Relaxed structures: CrBr3

Sheets with different numbers of (0001) layers were taken from layered CrBr3, stacked as in the bulk. Each sheet stands free in vacuum, and its atoms and in-plane lattice relaxed.

CrBr3 (R-3), spin-polarized, relaxed in vdW-DF2 (SIESTA):
{"group": "R-3", "cell": {"a": 6.552, "c": 18.645}, "sites": [["Br", "18f", 0.0011, 0.3519, 0.4208], ["Cr", "6c", 0, 0, 0.1664]]}

A sheet of CrBr3 (R-3), 1 layer, spin-polarized, relaxed in vdW-DF2 (SIESTA):
8
Lattice="6.5361 0 0 -3.2681 5.6605 0 0 0 15.8632" pbc="T T F"
Br 4.421 0.111 6.447
Br 1.153 1.776 6.447
Br 4.229 3.774 6.447
Cr 0 0 7.932
Cr 3.268 1.887 7.932
Br 2.115 0.111 9.416
Br 5.383 1.776 9.416
Br 2.307 3.774 9.416

A sheet of CrBr3 (R-3), 2 layers, spin-polarized, relaxed in vdW-DF2 (SIESTA):
16
Lattice="6.5428 0 0 -3.2714 5.6662 0 0 0 21.936" pbc="T T F"
Br 4.426 0.115 6.371
Br 1.158 1.776 6.371
Br 4.231 3.775 6.371
Cr 0 0 7.853
Cr 3.271 1.889 7.858
Br 2.12 0.097 9.332
Br 5.399 1.787 9.332
Br 2.296 3.782 9.332
Br 1.144 1.99 12.604
Br -2.12 3.68 12.604
Br 0.976 5.662 12.604
Cr 3.271 1.889 14.078
Cr 0 3.777 14.083
Br 2.312 0.002 15.565
Br 5.385 2.001 15.565
Br 2.117 3.663 15.565
